Relaxed structures: PbTiO2S

In PbTiO2S, every S atom was replaced by Se or Te. Each began in the structure of PbTiO2S, and the atoms and the lattice relaxed within its symmetry.

PbTiO2S (Pmm2), unstable to distortion according to a learned potential, relaxed in rev-vdW-DF2 (VASP):
{"group": "Pmm2", "cell": {"a": 3.744, "b": 4.893, "c": 4.468}, "sites": [["O", "1b", 0, 0.5, 0.5085], ["O", "1d", 0.5, 0.5, 0.0137], ["Pb", "1a", 0, 0, 0.9172], ["S", "1c", 0.5, 0, 0.4674], ["Ti", "1d", 0.5, 0.5, 0.4031]]}

PbTiO2Se (Pmm2), unstable to distortion according to a learned potential, relaxed in rev-vdW-DF2 (VASP):
{"group": "Pmm2", "cell": {"a": 3.711, "b": 5.082, "c": 4.771}, "sites": [["O", "1b", 0, 0.5, 0.4851], ["O", "1d", 0.5, 0.5, 0.0202], ["Pb", "1a", 0, 0, 0.9357], ["Se", "1c", 0.5, 0, 0.4854], ["Ti", "1d", 0.5, 0.5, 0.3834]]}

PbTiO2Te (Pmm2), unstable to distortion according to a learned potential, relaxed in rev-vdW-DF2 (VASP):
{"group": "Pmm2", "cell": {"a": 3.731, "b": 5.044, "c": 5.492}, "sites": [["O", "1b", 0, 0.5, 0.4059], ["O", "1d", 0.5, 0.5, 0.0208], ["Pb", "1a", 0, 0, 0.9933], ["Te", "1c", 0.5, 0, 0.5524], ["Ti", "1d", 0.5, 0.5, 0.3373]]}

PbTiO2Se (Pmm2), held on the lattice of PbTiO2S, relaxed in rev-vdW-DF2 (VASP):
{"group": "Pmm2", "cell": {"a": 3.742, "b": 4.893, "c": 4.473}, "sites": [["O", "1b", 0, 0.5, 0.4594], ["O", "1d", 0.5, 0.5, 0.9877], ["Pb", "1a", 0, 0, 0.9798], ["Se", "1c", 0.5, 0, 0.5046], ["Ti", "1d", 0.5, 0.5, 0.3783]]}
